Relaxed structures from a DFT study of interstitial W in Si2ON2 (Cmc21)

They can include metastable forms and reference structures, such as a clean host or a free molecule. Learned potentials proposed many of the starting structures, and made any amorphous part.

A periodic cell (N32O16Si32W, charge +3, atomic moments summing to 2.7 μB), relaxed in r2SCAN:
81
Lattice="8.8846 -5.5009 0 -8.8846 -5.5009 0 0 -5.5009 -9.712" pbc="T T T"
O -0.017 -15.311 -9.669
O -4.428 -12.666 -9.4
O 4.394 -12.664 -9.401
O -0.017 -9.794 -9.442
N -1.793 -11.77 -8.98
N 1.759 -11.771 -8.98
N -6.921 -11.688 -8.951
N 6.888 -11.688 -8.951
N -2.533 -8.968 -8.963
N 2.499 -8.968 -8.963
N -2.2 -14.335 -8.904
N 2.166 -14.334 -8.904
W -0.017 -13.292 -8.924
Si 2.917 -9.05 -7.296
Si -2.951 -9.05 -7.297
Si -1.589 -6.348 -7.269
Si 1.554 -6.348 -7.269
O -0.018 -12.079 -7.16
Si -1.679 -11.76 -7.211
Si 1.644 -11.76 -7.211
O -4.537 -9.403 -7.191
O 4.503 -9.402 -7.19
Si -6.115 -9.075 -7.246
Si 6.081 -9.074 -7.246
O -0.017 -6.713 -7.096
N -2.496 -13.057 -6.499
N 2.461 -13.057 -6.499
N -7.022 -10.319 -6.519
N -2.036 -10.283 -6.51
N 2.002 -10.284 -6.51
N 6.988 -10.319 -6.519
N -2.567 -7.555 -6.537
N 2.533 -7.555 -6.537
Si -2.903 -7.409 -4.852
Si 2.87 -7.409 -4.852
Si -1.598 -10.148 -4.836
Si 1.565 -10.148 -4.836
Si -6.029 -7.416 -4.816
Si 5.995 -7.416 -4.815
Si -1.57 -4.672 -4.83
Si 1.537 -4.672 -4.83
O -0.017 -9.818 -4.676
O -4.466 -7.066 -4.585
O 4.433 -7.066 -4.586
O -0.016 -4.317 -4.543
N -1.927 -11.682 -4.107
N 1.894 -11.682 -4.107
N -6.39 -8.941 -4.101
N -2.543 -8.926 -4.103
N 2.51 -8.926 -4.103
N 6.357 -8.942 -4.1
N -1.937 -6.195 -4.106
N 1.904 -6.195 -4.106
Si -2.929 -9.088 -2.45
Si 2.895 -9.089 -2.449
Si -7.329 -6.344 -2.435
Si -1.581 -6.346 -2.442
Si 1.547 -6.345 -2.442
Si 7.296 -6.345 -2.435
Si -2.877 -3.593 -2.428
Si 2.843 -3.594 -2.428
O -0.017 -12.108 -2.125
O -4.48 -9.413 -2.139
O 4.446 -9.412 -2.138
O -0.017 -6.702 -2.117
N -2.031 -10.342 -1.689
N 1.997 -10.343 -1.689
N -6.403 -7.582 -1.671
N -2.521 -7.584 -1.681
N 2.486 -7.584 -1.681
N 6.37 -7.582 -1.67
N -1.947 -4.84 -1.673
N 1.913 -4.84 -1.672
Si -7.288 -4.753 -0.06
Si 7.255 -4.754 -0.06
Si -2.887 -7.425 -0.036
Si 2.853 -7.425 -0.036
Si -1.561 -4.638 -0.026
Si 1.527 -4.638 -0.026
Si -2.902 -1.954 -0.009
Si 2.868 -1.955 -0.009

A periodic cell (N32O16Si32W, charge +5, atomic moments summing to 1 μB), relaxed in r2SCAN:
81
Lattice="8.8846 -5.5009 0 -8.8846 -5.5009 0 0 -5.5009 -9.712" pbc="T T T"
O 0.003 -15.027 -9.633
W 0.004 -13.068 -9.37
O -4.464 -12.578 -9.403
O 4.47 -12.576 -9.403
O 0.003 -9.867 -9.426
N -1.786 -11.774 -9.062
N 1.792 -11.774 -9.062
N -6.969 -11.653 -8.959
N 6.975 -11.653 -8.959
N -2.497 -8.937 -8.97
N 2.5 -8.936 -8.969
N -2.268 -14.311 -8.929
N 2.272 -14.31 -8.93
O 0.003 -12.368 -7.463
Si -1.676 -11.825 -7.265
Si 1.681 -11.825 -7.265
Si -2.887 -9.058 -7.297
Si 2.891 -9.058 -7.296
Si -1.557 -6.336 -7.258
Si 1.562 -6.336 -7.258
O -4.472 -9.429 -7.186
O 4.476 -9.429 -7.186
Si -6.048 -9.092 -7.238
Si 6.053 -9.093 -7.238
O 0.002 -6.699 -7.058
N -1.926 -10.322 -6.567
N 1.93 -10.321 -6.567
N -2.52 -13.064 -6.514
N 2.524 -13.064 -6.514
N -6.982 -10.317 -6.508
N 6.986 -10.318 -6.508
N -2.518 -7.563 -6.536
N 2.523 -7.562 -6.536
Si -1.566 -10.176 -4.859
Si 1.571 -10.176 -4.859
Si -2.846 -7.419 -4.85
Si 2.852 -7.419 -4.851
Si -5.965 -7.41 -4.821
Si 5.97 -7.411 -4.821
Si -1.543 -4.657 -4.822
Si 1.548 -4.656 -4.822
O 0.002 -9.835 -4.65
O -4.404 -7.042 -4.574
O 4.409 -7.043 -4.574
O 0.003 -4.264 -4.549
N -1.923 -11.695 -4.122
N 1.927 -11.695 -4.122
N -2.525 -8.954 -4.13
N 2.53 -8.953 -4.13
N -6.334 -8.946 -4.114
N 6.34 -8.947 -4.114
N -1.826 -6.221 -4.072
N 1.832 -6.221 -4.072
Si -2.912 -9.12 -2.481
Si 2.917 -9.121 -2.48
Si -7.321 -6.351 -2.455
Si 7.325 -6.351 -2.455
Si -1.607 -6.338 -2.392
Si 1.612 -6.338 -2.392
Si -2.877 -3.574 -2.443
Si 2.881 -3.573 -2.443
O 0.002 -12.126 -2.141
O -4.454 -9.426 -2.119
O 4.458 -9.429 -2.12
N -1.967 -10.33 -1.7
N 1.971 -10.33 -1.7
N -6.385 -7.571 -1.679
N -2.516 -7.607 -1.684
N 2.522 -7.606 -1.685
N 6.389 -7.572 -1.679
N -1.913 -4.814 -1.693
N 1.918 -4.814 -1.693
O 0.003 -6.774 -1.642
Si -2.96 -7.427 -0.058
Si 2.966 -7.426 -0.059
Si -7.235 -4.702 -0.061
Si 7.24 -4.702 -0.061
Si -1.552 -4.593 -0.049
Si 1.558 -4.592 -0.048
Si -2.836 -1.917 -0.015
Si 2.841 -1.917 -0.015

A periodic cell (N32O16Si32W, charge +4, atomic moments summing to 1.9 μB), relaxed in r2SCAN:
81
Lattice="8.8846 -5.5009 0 -8.8846 -5.5009 0 0 -5.5009 -9.712" pbc="T T T"
Si -2.879 -12.882 -9.694
Si 2.88 -12.883 -9.684
Si -7.322 -10.131 -9.706
Si -1.588 -10.133 -9.705
Si 1.531 -10.132 -9.666
Si 7.329 -10.136 -9.665
Si -2.906 -7.385 -9.682
Si 2.856 -7.379 -9.696
O -4.454 -12.548 -9.512
O 0.004 -15.275 -9.429
O 4.43 -12.505 -9.404
O -0.029 -9.773 -9.429
N -2.537 -14.411 -8.965
N 2.555 -14.426 -8.959
N -6.981 -11.659 -8.969
N -1.927 -11.66 -8.968
N 1.899 -11.664 -8.962
N 6.961 -11.667 -8.96
N -2.581 -8.928 -8.957
N 2.512 -8.907 -8.965
Si -1.543 -11.821 -7.314
Si 1.561 -11.81 -7.29
Si -6.016 -9.067 -7.289
Si -2.897 -9.07 -7.288
Si 2.861 -9.069 -7.294
Si 5.999 -9.071 -7.293
Si -1.586 -6.313 -7.288
Si 1.518 -6.317 -7.315
O 0.003 -12.137 -6.981
O 4.43 -9.332 -6.979
O -0.028 -6.64 -6.981
O -4.457 -9.48 -6.828
N -2.461 -13.058 -6.542
N 2.51 -13.054 -6.54
N -6.961 -10.308 -6.542
N -1.955 -10.313 -6.538
N 1.927 -10.298 -6.528
N 6.931 -10.302 -6.526
N -2.534 -7.558 -6.538
N 2.439 -7.553 -6.545
Si 1.554 -10.159 -4.867
Si -1.558 -10.13 -4.906
Si 2.801 -7.452 -4.913
Si 6.061 -7.456 -4.91
Si -5.994 -7.328 -4.898
Si -2.913 -7.331 -4.897
Si -1.578 -4.661 -4.866
Si 1.534 -4.626 -4.907
O 4.43 -6.911 -4.763
O -4.454 -6.999 -4.585
O -0.033 -9.848 -4.54
O 0.008 -4.345 -4.54
W -4.456 -10.446 -4.239
N -6.2 -8.989 -4.155
N -2.708 -8.989 -4.154
N 1.917 -11.675 -4.114
N -2.27 -11.519 -4.052
N 2.462 -8.887 -4.095
N 6.396 -8.892 -4.093
N -1.939 -6.177 -4.112
N 2.248 -6.015 -4.054
O -0.071 -12.141 -2.352
O -4.456 -9.532 -2.399
Si 2.86 -9.063 -2.407
Si -2.784 -9.019 -2.368
Si -7.366 -6.275 -2.444
Si -1.543 -6.278 -2.442
Si 1.621 -6.297 -2.382
Si 7.238 -6.3 -2.381
Si -2.887 -3.564 -2.405
Si 2.76 -3.515 -2.368
O 0.046 -6.641 -2.348
O 4.429 -9.423 -2.236
N 1.891 -10.282 -1.681
N -6.417 -7.519 -1.681
N -2.49 -7.523 -1.679
N 2.542 -7.533 -1.661
N 6.319 -7.537 -1.658
N -1.919 -4.784 -1.679
N -1.939 -10.278 -1.644
N 1.911 -4.774 -1.646

A periodic cell (N32O16Si32W, charge +4, atomic moments summing to 1.9 μB), relaxed in r2SCAN:
81
Lattice="8.8846 -5.5009 0 -8.8846 -5.5009 0 0 -5.5009 -9.712" pbc="T T T"
O 4.44 -12.571 -9.466
O 0.028 -15.43 -9.388
O -0.033 -9.909 -9.403
O -4.436 -12.585 -9.268
N -2.456 -14.453 -8.971
N 2.52 -14.427 -8.964
N 1.963 -11.686 -8.953
N 6.916 -11.705 -8.951
N -2.536 -8.947 -8.963
N 2.448 -8.932 -8.97
N -2.008 -11.672 -8.909
N -6.853 -11.649 -8.9
Si 1.681 -11.873 -7.284
Si -1.412 -11.777 -7.303
Si -6.032 -9.127 -7.303
Si -2.87 -9.143 -7.303
Si 2.784 -9.079 -7.327
Si 6.094 -9.097 -7.326
Si -1.682 -6.39 -7.284
Si 1.411 -6.259 -7.302
W -4.444 -12.144 -7.155
O -4.453 -9.86 -7.124
O 4.441 -8.847 -7.111
O 0.095 -12.207 -6.998
O -0.093 -6.715 -7.012
N -2.537 -12.976 -6.576
N 2.533 -7.46 -6.574
N 6.822 -10.364 -6.51
N -7.01 -10.309 -6.518
N -1.907 -10.337 -6.516
N 2.053 -10.345 -6.513
N -6.243 -7.605 -6.534
N -2.636 -7.625 -6.532
O 4.441 -6.918 -5.002
Si -1.518 -10.155 -4.828
Si 1.624 -10.19 -4.837
Si -2.896 -7.462 -4.823
Si -5.989 -7.447 -4.823
Si 2.795 -7.388 -4.802
Si 6.085 -7.402 -4.803
Si -1.637 -4.702 -4.834
Si 1.502 -4.638 -4.828
O 0.057 -9.82 -4.66
O -0.074 -4.316 -4.643
O -4.441 -7.124 -4.505
N -1.892 -11.686 -4.086
N 1.955 -11.697 -4.106
N -2.49 -8.965 -4.086
N -6.406 -8.949 -4.09
N 2.565 -8.917 -4.117
N 6.3 -8.932 -4.117
N -1.949 -6.215 -4.105
N 1.89 -6.168 -4.088
Si -2.878 -9.129 -2.417
Si 2.875 -9.078 -2.41
Si -1.59 -6.35 -2.43
Si 7.358 -6.357 -2.396
Si -7.297 -6.341 -2.432
Si 1.526 -6.337 -2.397
Si -2.89 -3.59 -2.409
Si 2.877 -3.611 -2.421
O -4.445 -9.475 -2.166
O 4.433 -9.417 -2.151
O -8.85 -6.714 -2.151
O -0.032 -6.695 -2.14
N -1.899 -10.335 -1.669
N 1.929 -10.319 -1.686
N -6.321 -7.562 -1.675
N -2.552 -7.582 -1.675
N 2.499 -7.563 -1.685
N 6.385 -7.581 -1.681
N -1.952 -4.834 -1.681
N 1.896 -4.814 -1.673
Si -2.821 -7.456 -0.02
Si 2.886 -7.411 -0.017
Si -1.597 -4.658 -0.02
Si 1.528 -4.705 -0.011
Si 7.351 -4.724 -0.006
Si -7.291 -4.645 -0.02
Si -2.894 -1.925 -0.015
Si 2.829 -1.94 -0.019

A periodic cell (N32O16Si32W, charge +3, atomic moments summing to 2.7 μB), relaxed in r2SCAN:
81
Lattice="8.8846 -5.5009 0 -8.8846 -5.5009 0 0 -5.5009 -9.712" pbc="T T T"
Si -2.892 -12.92 -9.707
O -0.035 -15.37 -9.412
O -4.446 -12.574 -9.423
O 4.406 -12.567 -9.42
O -0.043 -9.773 -9.376
N 2.455 -14.375 -8.961
N 6.884 -11.679 -8.963
N -6.904 -11.619 -8.977
N 1.907 -11.619 -8.962
N -2.554 -8.934 -8.958
N 2.461 -8.871 -8.968
N -2.534 -14.433 -8.947
N -1.955 -11.677 -8.95
Si -1.586 -11.888 -7.302
Si 1.515 -11.804 -7.314
Si -2.953 -9.096 -7.324
Si 5.967 -9.077 -7.285
Si -6.072 -9.002 -7.295
Si 2.862 -9.023 -7.322
Si -1.604 -6.257 -7.332
Si 1.636 -6.237 -7.331
O 0.013 -6.741 -7.173
O -0.029 -12.165 -7.008
O 4.389 -9.416 -6.997
O -4.487 -9.323 -6.967
N 1.734 -10.169 -6.569
W -0.196 -8.769 -6.557
N -2.55 -13.063 -6.522
N 2.478 -12.984 -6.542
N -6.982 -10.261 -6.534
N -1.862 -10.263 -6.541
N 6.902 -10.33 -6.515
N -2.22 -7.694 -6.487
N 2.388 -7.555 -6.512
Si -5.994 -7.402 -4.876
Si -1.711 -10.252 -4.765
Si 1.625 -10.174 -4.809
O -0.059 -9.855 -4.764
Si 5.954 -7.469 -4.843
Si -2.828 -7.434 -4.814
Si 2.819 -7.374 -4.832
O -4.397 -7.074 -4.779
Si -1.589 -4.67 -4.829
Si 1.544 -4.62 -4.844
O 4.395 -7.078 -4.642
O -0.03 -4.287 -4.632
N -1.992 -11.741 -4.074
N 1.979 -11.656 -4.097
N -2.543 -8.959 -4.069
N 6.317 -8.969 -4.096
N -6.378 -8.896 -4.114
N 2.446 -8.889 -4.086
N -1.903 -6.205 -4.088
N 1.888 -6.142 -4.1
Si -2.918 -9.095 -2.379
Si 2.842 -9.04 -2.401
Si 7.292 -6.361 -2.392
Si -7.323 -6.303 -2.416
Si -1.576 -6.344 -2.398
Si 1.536 -6.289 -2.415
Si -2.914 -3.601 -2.414
Si 2.844 -3.548 -2.429
O -0.009 -12.162 -2.223
O -4.484 -9.423 -2.151
O 4.399 -9.416 -2.163
O -0.014 -6.672 -2.132
N -1.958 -10.333 -1.67
N 1.875 -10.269 -1.686
N -2.528 -7.577 -1.665
N 6.354 -7.591 -1.662
N -6.369 -7.523 -1.687
N 2.501 -7.512 -1.679
N -1.96 -4.826 -1.667
N 1.866 -4.757 -1.684
Si 2.838 -7.366 -0.005
Si -1.601 -4.669 -0.006
Si 7.284 -4.66 -0.002
Si -7.346 -4.618 -0.011
Si 1.531 -4.613 -0.014
Si -2.931 -1.914 -0.013
Si 2.881 -1.871 -0.025

A periodic cell (N32O16Si32W, charge +2, atomic moments summing to 1.8 μB), relaxed in r2SCAN:
81
Lattice="8.8846 -5.5009 0 -8.8846 -5.5009 0 0 -5.5009 -9.712" pbc="T T T"
Si -1.642 -10.229 -9.662
Si 1.64 -10.213 -9.668
Si 7.314 -10.18 -9.706
Si -2.797 -7.452 -9.685
Si 2.821 -7.423 -9.696
O 4.513 -12.603 -9.607
O 0 -15.313 -9.524
O -4.487 -12.608 -9.546
O -0.003 -9.991 -9.519
N -2.534 -14.466 -8.968
N 2.536 -14.438 -8.974
N -6.978 -11.679 -8.96
N 6.997 -11.706 -8.955
N -2.005 -11.723 -8.947
N 2.031 -11.697 -8.949
N -2.509 -8.969 -8.929
N 2.486 -8.935 -8.941
Si -1.576 -11.863 -7.281
Si 1.587 -11.84 -7.285
Si -6.011 -9.087 -7.289
Si -2.886 -9.109 -7.252
Si 2.876 -9.081 -7.264
Si 6.007 -9.109 -7.286
Si -1.555 -6.355 -7.271
Si 1.56 -6.33 -7.279
O 0.008 -12.177 -7.107
O -4.452 -9.442 -7.007
O 4.438 -9.435 -7.023
O 0.005 -6.699 -6.999
N -2.504 -13.097 -6.537
N 2.523 -13.069 -6.543
N -6.978 -10.305 -6.548
N -1.931 -10.343 -6.532
N 1.917 -10.313 -6.541
N 6.957 -10.337 -6.542
N -2.507 -7.588 -6.533
N 2.519 -7.556 -6.54
Si -1.576 -10.179 -4.864
Si 1.571 -10.159 -4.869
Si -5.984 -7.416 -4.883
Si -2.866 -7.432 -4.863
Si 2.867 -7.407 -4.867
Si 5.986 -7.437 -4.883
Si -1.57 -4.683 -4.877
Si 1.562 -4.657 -4.877
O -0.004 -9.887 -4.573
O -4.426 -7.092 -4.586
O 4.434 -7.091 -4.589
O -0.008 -4.319 -4.569
N -1.984 -11.693 -4.118
N 1.997 -11.664 -4.125
N 6.359 -8.953 -4.129
N -6.38 -8.923 -4.129
N -2.511 -8.947 -4.103
N 2.497 -8.918 -4.109
N -1.928 -6.194 -4.112
N 1.936 -6.164 -4.112
Si -1.554 -6.392 -2.458
Si 1.549 -6.352 -2.458
Si -7.256 -6.274 -2.48
Si 7.286 -6.283 -2.48
Si -2.863 -3.6 -2.473
Si 2.848 -3.569 -2.467
Si -2.904 -9.083 -2.439
Si 2.882 -9.049 -2.445
O 0.014 -12.205 -2.326
O -4.485 -9.396 -2.152
O 0.001 -6.724 -2.184
O 4.467 -9.351 -2.143
N -1.98 -10.34 -1.673
N 1.965 -10.308 -1.683
N -2.522 -7.571 -1.682
N 2.519 -7.535 -1.689
N -1.826 -4.796 -1.701
N 1.792 -4.748 -1.704
N 6.652 -7.68 -1.63
N -6.55 -7.616 -1.647
W -0.098 -3.264 -1.612
Si -2.913 -7.46 -0.006
Si 2.926 -7.437 -0.02
Si -7.309 -4.656 -0.002

A periodic cell (N32O16Si32W, charge +1, atomic moments summing to 0.9 μB), relaxed in r2SCAN:
81
Lattice="8.8846 -5.5009 0 -8.8846 -5.5009 0 0 -5.5009 -9.712" pbc="T T T"
Si 1.684 -10.203 -9.689
Si -1.567 -10.136 -9.71
Si 2.842 -7.442 -9.698
O -4.477 -12.555 -9.596
O 0.014 -15.311 -9.526
O 0.055 -10.006 -9.479
O 4.469 -12.609 -9.436
N 2.531 -14.467 -8.969
N -2.503 -14.383 -8.992
N -6.97 -11.706 -8.964
N 2.013 -11.714 -8.953
N -2.001 -11.629 -8.978
N 6.964 -11.636 -8.996
N -2.453 -8.883 -8.976
N 2.593 -8.968 -8.937
Si 1.594 -11.852 -7.296
Si -1.566 -11.783 -7.315
Si -5.992 -9.104 -7.294
Si 2.926 -9.108 -7.262
Si -2.853 -9.034 -7.302
Si 6.047 -9.04 -7.308
Si 1.576 -6.356 -7.286
Si -1.55 -6.291 -7.317
O 0.006 -12.135 -7.106
O -4.413 -9.401 -7.058
O 4.495 -9.406 -6.993
O 0.004 -6.673 -7.042
N -2.495 -13.02 -6.569
N -1.899 -10.262 -6.561
N 7.009 -10.266 -6.576
N -2.507 -7.511 -6.565
N 2.498 -13.099 -6.541
N -6.911 -10.352 -6.548
N 1.98 -10.347 -6.533
N 2.51 -7.597 -6.541
Si 1.595 -10.177 -4.871
Si -1.554 -10.115 -4.886
Si -5.981 -7.434 -4.887
Si -2.857 -7.362 -4.889
Si 2.891 -7.441 -4.876
Si 6.019 -7.383 -4.904
Si 1.61 -4.694 -4.884
Si -1.529 -4.624 -4.901
O 0.027 -9.839 -4.605
O 4.451 -7.082 -4.625
O -4.429 -7.038 -4.625
O 0.048 -4.316 -4.623
N -6.301 -8.968 -4.162
N 6.421 -8.885 -4.151
N 1.952 -11.704 -4.118
N -1.967 -11.624 -4.146
N 2.546 -8.957 -4.11
N -2.487 -8.875 -4.133
N 1.95 -6.213 -4.124
N -1.913 -6.128 -4.134
Si -2.879 -8.995 -2.462
Si 1.603 -6.419 -2.458
Si -7.308 -6.286 -2.467
Si -1.507 -6.303 -2.474
Si 7.227 -6.251 -2.48
Si 2.839 -3.603 -2.479
Si -2.821 -3.525 -2.481
Si 2.948 -9.116 -2.445
O -0.044 -12.192 -2.24
O -4.456 -9.292 -2.167
O 0.033 -6.736 -2.209
O -4.364 -3.986 -2.204
N 1.977 -10.336 -1.681
N -1.945 -10.248 -1.711
N 2.573 -7.609 -1.687
N -2.499 -7.48 -1.711
N 6.313 -7.489 -1.72
N 1.958 -4.899 -1.688
N -1.735 -4.694 -1.736
N -6.574 -7.637 -1.646
W 0.292 -3.263 -1.623
Si 2.913 -7.458 0
Si -2.891 -7.375 -0.04
Si -7.303 -4.68 -0.001
Si 7.318 -4.617 -0.031
Si -2.85 -1.878 -0.019

A periodic cell (N32O16Si32W, charge +1, atomic moments summing to 2.6 μB), relaxed in r2SCAN:
81
Lattice="8.8846 -5.5009 0 -8.8846 -5.5009 0 0 -5.5009 -9.712" pbc="T T T"
O -4.512 -12.634 -9.681
Si 1.367 -10.085 -9.689
Si 7.343 -10.116 -9.71
Si -2.897 -7.348 -9.697
Si -1.569 -10.13 -9.56
O 0.041 -15.318 -9.507
O 4.422 -12.504 -9.476
N 1.859 -11.685 -9.054
N -2.486 -14.385 -8.969
N 2.551 -14.44 -9.02
N -6.962 -11.717 -9.015
N 6.956 -11.629 -8.966
N 2.507 -8.978 -8.971
N -2.548 -8.863 -8.957
N -2.099 -11.638 -8.935
O -0.106 -10.017 -8.846
Si 1.523 -11.835 -7.364
Si -1.597 -11.792 -7.289
Si -6.007 -9.073 -7.339
Si 2.9 -9.125 -7.318
Si -2.88 -9.021 -7.266
Si 6.034 -9.05 -7.29
Si 1.591 -6.362 -7.328
Si -1.54 -6.291 -7.295
O 4.475 -9.433 -7.052
O 0.02 -6.667 -7.054
O -0.038 -12.18 -7.049
O -4.442 -9.36 -7.019
N 2.479 -13.068 -6.599
N 1.961 -10.354 -6.57
N -6.92 -10.34 -6.605
N 2.538 -7.598 -6.582
N -2.514 -13.039 -6.53
N -1.957 -10.275 -6.527
N 7.003 -10.268 -6.541
N -2.485 -7.507 -6.53
Si 1.602 -10.192 -4.909
Si -1.545 -10.115 -4.877
Si 2.913 -7.469 -4.916
Si -5.98 -7.428 -4.944
Si 6.038 -7.38 -4.863
Si -2.84 -7.345 -4.859
Si 1.637 -4.709 -4.933
Si -1.512 -4.616 -4.875
O 0.039 -9.847 -4.623
O 4.463 -7.112 -4.593
O -4.426 -7.048 -4.636
O 0.077 -4.318 -4.607
N 1.942 -11.723 -4.154
N -6.269 -8.978 -4.205
N 1.958 -6.236 -4.194
N -1.957 -11.613 -4.105
N 2.574 -8.986 -4.145
N 6.486 -8.866 -4.085
N -2.428 -8.848 -4.109
N -1.92 -6.097 -4.08
Si 2.968 -9.12 -2.473
Si 1.645 -6.405 -2.518
Si -7.301 -6.302 -2.503
Si 2.986 -3.651 -2.543
Si -2.779 -8.981 -2.446
Si -1.471 -6.284 -2.429
Si 7.258 -6.244 -2.442
Si -2.801 -3.525 -2.425
O -0.026 -12.194 -2.189
O -4.353 -9.31 -2.18
O 0.075 -6.705 -2.224
O -4.339 -3.99 -2.19
N 1.996 -4.867 -1.812
W 0.361 -3.382 -1.845
N 2.003 -10.354 -1.714
N -1.89 -10.24 -1.683
N -6.588 -7.714 -1.734
N 2.59 -7.603 -1.739
N -2.445 -7.472 -1.678
N 6.376 -7.502 -1.669
N -1.643 -4.66 -1.651
Si -2.913 -7.394 -0.025
Si 2.862 -7.389 -0.041
Si -7.277 -4.678 -0.032
Si 2.802 -1.993 -0.034

A periodic cell (N32O16Si32W, charge -2), relaxed in r2SCAN:
81
Lattice="8.8846 -5.5009 0 -8.8846 -5.5009 0 0 -5.5009 -9.712" pbc="T T T"
Si -2.813 -7.463 -9.698
Si 2.783 -7.533 -9.696
O 0.03 -15.313 -9.511
O -4.521 -12.704 -9.466
O 4.49 -12.625 -9.482
W -0.061 -12.429 -9.081
N 2.487 -14.424 -8.964
N -2.376 -14.329 -8.956
N -6.965 -11.721 -8.96
N 1.996 -11.688 -9.006
N 6.95 -11.657 -8.962
N -2.076 -11.594 -9.035
N -2.455 -8.964 -8.97
N 2.422 -9.035 -8.971
Si 2.837 -9.186 -7.324
Si -6.011 -9.072 -7.276
Si -2.83 -9.149 -7.315
Si 6.038 -9.019 -7.283
Si 1.577 -6.375 -7.281
Si -1.586 -6.334 -7.283
Si 1.24 -11.961 -7.159
Si -1.234 -11.922 -7.119
O -4.43 -9.419 -7.075
O 4.457 -9.401 -7.144
O -0.009 -6.644 -7.029
N -2.499 -7.596 -6.554
N 2.482 -7.643 -6.551
N -2.486 -13.052 -6.498
N 2.467 -13.105 -6.509
N -6.91 -10.364 -6.542
N 1.916 -10.391 -6.534
N -1.884 -10.338 -6.529
N 6.926 -10.315 -6.543
O 0.011 -12.023 -5.932
Si -1.534 -10.197 -4.861
Si 1.532 -10.245 -4.873
Si -6.028 -7.461 -4.86
Si -2.874 -7.456 -4.884
Si 2.854 -7.492 -4.88
Si 6.008 -7.419 -4.851
Si -1.581 -4.676 -4.869
Si 1.579 -4.714 -4.871
O -4.445 -7.145 -4.625
O 4.418 -7.142 -4.613
O 0.003 -4.396 -4.642
O 0.006 -9.785 -4.476
N -2.025 -11.656 -4.056
N 2.004 -11.704 -4.058
N -6.395 -8.978 -4.098
N -2.508 -8.954 -4.114
N 2.513 -9 -4.12
N 6.403 -8.931 -4.1
N -1.959 -6.198 -4.133
N 1.924 -6.242 -4.128
Si -2.921 -9.091 -2.453
Si 2.909 -9.122 -2.455
Si -1.59 -6.349 -2.455
Si -7.301 -6.356 -2.421
Si 1.55 -6.387 -2.449
Si 7.293 -6.314 -2.421
Si -2.813 -3.599 -2.422
Si 2.803 -3.649 -2.416
O -0.008 -12.083 -2.193
O -4.488 -9.453 -2.187
O 4.487 -9.427 -2.19
O -0.026 -6.832 -2.24
N 2.005 -10.359 -1.661
N -1.975 -10.303 -1.659
N -6.442 -7.635 -1.664
N -2.585 -7.561 -1.719
N 2.524 -7.611 -1.704
N 6.413 -7.58 -1.666
N 1.844 -4.875 -1.709
N -1.855 -4.826 -1.728
O -0.013 -3.64 -0.085
Si -2.94 -7.357 -0.036
Si 2.919 -7.408 -0.027
Si -7.27 -4.702 -0.004
Si -1.347 -4.653 -0.028
Si 1.281 -4.709 -0.014
Si 7.318 -4.65 -0.006
